Relaxed structures: Ga3Sn

Films of Ga3Sn with (010) faces were cut to different thicknesses. Each has the bulk's composition, and bare surfaces. Indices refer to the conventional cell of the ordered crystal (Cm). The in-plane lattice was held at the bulk's, and all atoms relaxed.

Ga3Sn (Cm), relaxed in PBE (VASP):
{"group": "Cm", "cell": {"a": 7.746, "b": 5.226, "c": 4.575, "beta": 91.07}, "sites": [["Ga", "2a", 0.1426, 0.5, 0.609], ["Ga", "2a", 0.1735, 0, 0.8827], ["Ga", "2a", 0.3347, 0, 0.3985], ["Sn", "2a", 0.3492, 0.5, 0.1099]]}

The (010) surface of Ga3Sn (Cm), 5.2 Å film, relaxed in PBE (VASP):
8
Lattice="4.5754 0.004 0 -0.1514 7.7449 0 0 0 15.6129" pbc="T T F"
Sn 0.391 2.636 6.379
Ga 2.682 1.144 6.599
Ga 4.035 5.288 6.602
Ga 1.741 6.43 6.624
Ga 4.11 1.415 9.011
Ga 1.816 2.558 8.989
Ga 2.606 5.016 9.014
Sn 0.315 6.509 9.233

The (010) surface of Ga3Sn (Cm), 7.8 Å film, relaxed in PBE (VASP):
12
Lattice="4.5754 0.004 0 -0.1514 7.7449 0 0 0 18.2257" pbc="T T F"
Sn 0.006 2.459 6.532
Ga 2.185 6.226 6.528
Ga 2.273 1.006 6.761
Ga -0.075 5.175 6.886
Ga 3.635 1.348 9.113
Ga 1.071 3.239 9.113
Ga 2.93 5.013 9.113
Sn 0.978 7.153 9.113
Ga -0.075 5.175 11.339
Ga 2.273 1.006 11.465
Sn 0.006 2.459 11.694
Ga 2.185 6.226 11.698

The (010) surface of Ga3Sn (Cm), 10.5 Å film, relaxed in PBE (VASP):
16
Lattice="4.5754 0.004 0 -0.1514 7.7449 0 0 0 20.8386" pbc="T T F"
Ga 4.209 5.289 6.635
Ga 1.917 6.381 6.602
Sn 0.206 2.605 6.661
Ga 2.501 1.122 6.814
Ga 1.687 2.668 9.122
Ga 2.797 4.95 9.059
Ga 3.904 1.318 9.247
Sn 0.475 6.663 9.161
Ga 3.828 5.191 11.592
Sn 0.551 2.791 11.677
Ga 1.612 6.54 11.716
Ga 2.873 1.078 11.78
Ga 2.425 4.994 14.024
Ga 4.284 1.416 14.204
Ga 1.992 2.509 14.236
Sn 0.13 6.477 14.177
